Relaxed structures: MgZnSSe

Films of MgZnSSe with (10-10) faces were cut to different thicknesses. Each has the bulk's composition, and bare surfaces. Indices refer to the conventional cell of the ordered crystal (P63mc). The in-plane lattice was held at the bulk's, and all atoms relaxed.

The (10-10) surface of MgZnSSe (P63mc), 3.5 Å film, relaxed in HSE06 (VASP):
8
Lattice="4.0245 0 0 0 13.0547 0 0 0 15.3119" pbc="T T F"
Se 2.012 2.51 6.367
Mg 2.012 0.058 6.844
S 0 11.894 6.871
Zn 0 3.488 7.21
Zn 0 10.015 8.102
S 0 5.367 8.441
Mg 2.012 6.585 8.468
Se 2.012 9.037 8.945

The (10-10) surface of MgZnSSe (P63mc), 3.5 Å film, relaxed in PBEsol (VASP):
8
Lattice="4.0044 0 0 0 12.9755 0 0 0 15.3119" pbc="T T F"
Se 2.002 2.52 6.371
S 0 11.791 6.811
Mg 2.002 0.06 6.861
Zn 0 3.47 7.238
Zn 0 9.957 8.074
S 0 5.304 8.501
Mg 2.002 6.548 8.451
Se 2.002 9.007 8.941

The (10-10) surface of MgZnSSe (P63mc), 3.5 Å film, relaxed in r2SCAN (VASP):
8
Lattice="4.0149 0 0 0 13.0157 0 0 0 15.3119" pbc="T T F"
Se 2.007 2.508 6.369
Mg 2.007 0.06 6.859
S 0 11.853 6.886
Zn 0 3.475 7.205
Zn 0 9.983 8.107
S 0 5.345 8.426
Mg 2.007 6.567 8.452
Se 2.007 9.016 8.943

The (10-10) surface of MgZnSSe (P63mc), 6.9 Å film, relaxed in HSE06 (VASP):
16
Lattice="4.0245 0 0 0 13.0547 0 0 0 18.7797" pbc="T T F"
S 0 12.18 6.078
Zn 0 10.083 6.787
Mg 2.012 12.89 7.165
Se 2.012 8.846 7.265
Se 2.012 2.288 8.009
Mg 2.012 6.89 8.909
Zn 0 3.263 9.001
S 0 5.57 9.193
S 2.012 12.097 9.587
Zn 2.012 9.79 9.778
Mg 0 0.363 9.871
Se 0 8.816 10.77
Se 0 2.318 11.514
Mg 0 6.362 11.615
Zn 2.012 3.556 11.992
S 2.012 5.652 12.701

The (10-10) surface of MgZnSSe (P63mc), 6.9 Å film, relaxed in PBEsol (VASP):
16
Lattice="4.0044 0 0 0 12.9755 0 0 0 18.7797" pbc="T T F"
S 0 12.11 6.054
Zn 0 10.043 6.811
Se 2.002 8.792 7.234
Mg 2.002 12.768 7.186
Se 2.002 2.246 8.088
Mg 2.002 6.912 9.011
Zn 0 3.243 9.101
S 0 5.519 9.185
S 2.002 12.007 9.594
Zn 2.002 9.731 9.679
Mg 0 0.424 9.769
Se 0 8.734 10.692
Se 0 2.305 11.546
Mg 0 6.28 11.594
Zn 2.002 3.556 11.968
S 2.002 5.622 12.726

The (10-10) surface of MgZnSSe (P63mc), 6.9 Å film, relaxed in r2SCAN (VASP):
16
Lattice="4.0149 0 0 0 13.0157 0 0 0 18.7797" pbc="T T F"
S 0 12.147 6.097
Zn 0 10.073 6.831
Mg 2.007 12.862 7.185
Se 2.007 8.825 7.263
Se 2.007 2.302 7.997
Mg 2.007 6.85 8.878
Zn 0 3.23 9.011
S 0 5.535 9.183
S 2.007 12.043 9.597
Zn 2.007 9.738 9.769
Mg 0 0.342 9.902
Se 0 8.81 10.783
Se 0 2.317 11.516
Mg 0 6.354 11.594
Zn 2.007 3.565 11.949
S 2.007 5.639 12.682

The (10-10) surface of MgZnSSe (P63mc), 10.4 Å film, relaxed in HSE06 (VASP):
24
Lattice="4.0245 0 0 0 13.0547 0 0 0 22.2475" pbc="T T F"
S 0 12.267 6.291
Zn 0 10.193 6.96
Mg 2.012 0.061 7.364
Se 2.012 2.615 7.523
Se 2.012 8.926 7.513
Mg 2.012 6.489 8.197
Zn 0 3.098 8.749
S 0 5.575 8.998
S 2.012 12.151 9.756
Zn 2.012 9.823 9.959
Mg 0 12.879 10.903
Se 0 8.936 11.061
Se 0 2.409 11.187
Mg 0 6.352 11.345
Zn 2.012 3.295 12.288
S 2.012 5.624 12.492
S 0 12.103 13.25
Zn 0 9.626 13.498
Mg 2.012 13.017 14.051
Se 2.012 2.399 14.734
Se 2.012 9.142 14.724
Mg 2.012 6.588 14.883
Zn 0 3.665 15.288
S 0 5.74 15.957

The (10-10) surface of MgZnSSe (P63mc), 10.4 Å film, relaxed in PBEsol (VASP):
24
Lattice="4.0044 0 0 0 12.9755 0 0 0 22.2475" pbc="T T F"
S 0 12.204 6.287
Zn 0 10.17 7.027
Mg 2.002 0.063 7.392
Se 2.002 8.894 7.527
Se 2.002 2.617 7.567
Mg 2.002 6.457 8.233
Zn 0 3.069 8.799
S 0 5.506 9.02
S 2.002 12.055 9.747
Zn 2.002 9.746 9.938
Mg 0 12.788 10.898
Se 0 8.882 11.042
Se 0 2.394 11.206
Mg 0 6.3 11.35
Zn 2.002 3.258 12.31
S 2.002 5.567 12.501
S 0 11.994 13.228
Zn 0 9.557 13.448
Mg 2.002 12.945 14.015
Se 2.002 2.407 14.721
Se 2.002 9.104 14.68
Mg 2.002 6.551 14.855
Zn 0 3.682 15.22
S 0 5.716 15.961

The (10-10) surface of MgZnSSe (P63mc), 10.4 Å film, relaxed in r2SCAN (VASP):
24
Lattice="4.0149 0 0 0 13.0157 0 0 0 22.2475" pbc="T T F"
S 0 12.228 6.312
Zn 0 10.172 7.004
Mg 2.007 0.06 7.387
Se 2.007 2.612 7.55
Se 2.007 8.905 7.528
Mg 2.007 6.459 8.18
Zn 0 3.093 8.772
S 0 5.552 8.997
S 2.007 12.109 9.765
Zn 2.007 9.792 9.966
Mg 0 12.841 10.912
Se 0 8.914 11.059
Se 0 2.406 11.189
Mg 0 6.333 11.336
Zn 2.007 3.284 12.282
S 2.007 5.601 12.482
S 0 12.06 13.25
Zn 0 9.601 13.476
Mg 2.007 12.967 14.067
Se 2.007 2.397 14.72
Se 2.007 9.119 14.698
Mg 2.007 6.568 14.86
Zn 0 3.664 15.244
S 0 5.72 15.936
